Relaxed structures: TaNbAsP

Films of TaNbAsP with (010) faces were cut to different thicknesses. Each has the bulk's composition, and bare surfaces. Indices refer to the conventional cell of the ordered crystal (Imm2). The in-plane lattice was held at the bulk's, and all atoms relaxed.

TaNbAsP (Imm2), relaxed in r2SCAN (VASP):
{"group": "Imm2", "cell": {"a": 3.376, "b": 3.403, "c": 11.605}, "sites": [["As", "2b", 0, 0.5, 0.6672], ["Nb", "2a", 0, 0, 0.4956], ["P", "2a", 0, 0, 0.9169], ["Ta", "2b", 0, 0.5, 0.255]]}

The (010) surface of TaNbAsP (Imm2), 5.1 Å film, relaxed in r2SCAN (VASP):
12
Lattice="3.3761 0 0 0 11.6045 0 0 0 16.389" pbc="T T F"
P 1.688 4.661 6.525
As 0 7.712 6.535
Nb 1.688 0.141 6.576
Ta 0 2.888 6.556
As 1.688 1.983 8.194
Nb 0 5.664 8.194
Ta 1.688 8.83 8.194
P 0 10.791 8.194
Nb 1.688 0.141 9.813
Ta 0 2.888 9.833
P 1.688 4.661 9.864
As 0 7.712 9.854

The (010) surface of TaNbAsP (Imm2), 6.8 Å film, relaxed in r2SCAN (VASP):
16
Lattice="3.3761 0 0 0 11.6045 0 0 0 18.0834" pbc="T T F"
As 0 7.687 6.246
P 1.688 4.541 6.494
Nb 1.688 0.255 6.759
Ta 0 2.77 6.755
Ta 1.688 8.851 7.922
Nb 0 5.72 7.964
P 0 10.771 8.214
As 1.688 1.988 8.538
As 0 7.79 9.545
P 1.688 4.969 9.87
Nb 1.688 11.522 10.119
Ta 0 3.049 10.161
Nb 0 6.057 11.324
Ta 1.688 8.572 11.328
P 0 10.343 11.59
As 1.688 1.885 11.838

The (010) surface of TaNbAsP (Imm2), 8.5 Å film, relaxed in r2SCAN (VASP):
20
Lattice="3.3761 0 0 0 11.6045 0 0 0 19.7779" pbc="T T F"
As 0 7.723 6.397
P 1.688 4.604 6.543
Nb 1.688 0.184 6.611
Ta 0 2.811 6.586
Nb 0 5.763 8.084
Ta 1.688 8.748 8.136
P 0 10.681 8.121
As 1.688 1.96 8.317
Ta 0 3.091 9.889
P 1.688 4.95 9.889
As 0 7.748 9.889
Nb 1.688 11.52 9.889
As 1.688 1.96 11.461
Ta 1.688 8.748 11.642
Nb 0 5.763 11.694
P 0 10.681 11.657
Nb 1.688 0.184 13.167
Ta 0 2.811 13.192
P 1.688 4.604 13.235
As 0 7.723 13.381

The (010) surface of TaNbAsP (Imm2), 10.2 Å film, relaxed in r2SCAN (VASP):
24
Lattice="3.3761 0 0 0 11.6045 0 0 0 21.4724" pbc="T T F"
As 0 7.709 6.329
P 1.688 4.572 6.493
Ta 0 2.782 6.646
Nb 1.688 0.171 6.703
Nb 0 5.729 7.995
Ta 1.688 8.785 8.026
P 0 10.712 8.192
As 1.688 1.983 8.386
As 0 7.758 9.744
P 1.688 4.889 9.816
Ta 0 3.014 10.028
Nb 1.688 11.572 9.988
Ta 1.688 8.817 11.444
Nb 0 5.77 11.484
As 1.688 1.955 11.728
P 0 10.691 11.656
As 0 7.785 13.086
P 1.688 4.91 13.28
Ta 0 2.982 13.447
Nb 1.688 11.531 13.478
Nb 0 5.974 14.77
Ta 1.688 8.584 14.826
P 0 10.374 14.98
As 1.688 1.907 15.143
